Relaxed structures: FeBi2

In FeBi2, one Bi atom in 16 was replaced by Cd or Sn. All runs used one cell of 24 atoms, in which the atoms and the lattice relaxed.

Cd substituting for Bi in FeBi2 (I4/mcm), 1 in 16, spin-polarized, relaxed in PBEsol:
{"group": "Imm2", "cell": {"a": 9.739, "b": 11.158, "c": 9.65}, "sites": [["Bi", "2a", 0, 0, 0.3479], ["Bi", "2b", 0, 0.5, 0.3376], ["Bi", "2b", 0, 0.5, 0.6654], ["Bi", "4c", 0.1631, 0, 0.9971], ["Bi", "4c", 0.1649, 0.5, 0.0012], ["Bi", "4d", 0, 0.243, 0.8302], ["Bi", "4d", 0, 0.2479, 0.1632], ["Bi", "8e", 0.1642, 0.2478, 0.501], ["Cd", "2a", 0, 0, 0.6699], ["Fe", "8e", 0.2487, 0.3811, 0.2494], ["Fe", "8e", 0.2488, 0.119, 0.2486]]}

Sn substituting for Bi in FeBi2 (I4/mcm), 1 in 16, spin-polarized, relaxed in PBEsol:
{"group": "Imm2", "cell": {"a": 9.703, "b": 11.227, "c": 9.701}, "sites": [["Bi", "2a", 0, 0, 0.3442], ["Bi", "2b", 0, 0.5, 0.3351], ["Bi", "2b", 0, 0.5, 0.6637], ["Bi", "4c", 0.1632, 0, 0.0002], ["Bi", "4c", 0.1637, 0.5, 0.9996], ["Bi", "4d", 0, 0.2475, 0.8337], ["Bi", "4d", 0, 0.2486, 0.1656], ["Bi", "8e", 0.1646, 0.2493, 0.5004], ["Fe", "8e", 0.2438, 0.1149, 0.7471], ["Fe", "8e", 0.2499, 0.3811, 0.7503], ["Sn", "2a", 0, 0, 0.6675]]}
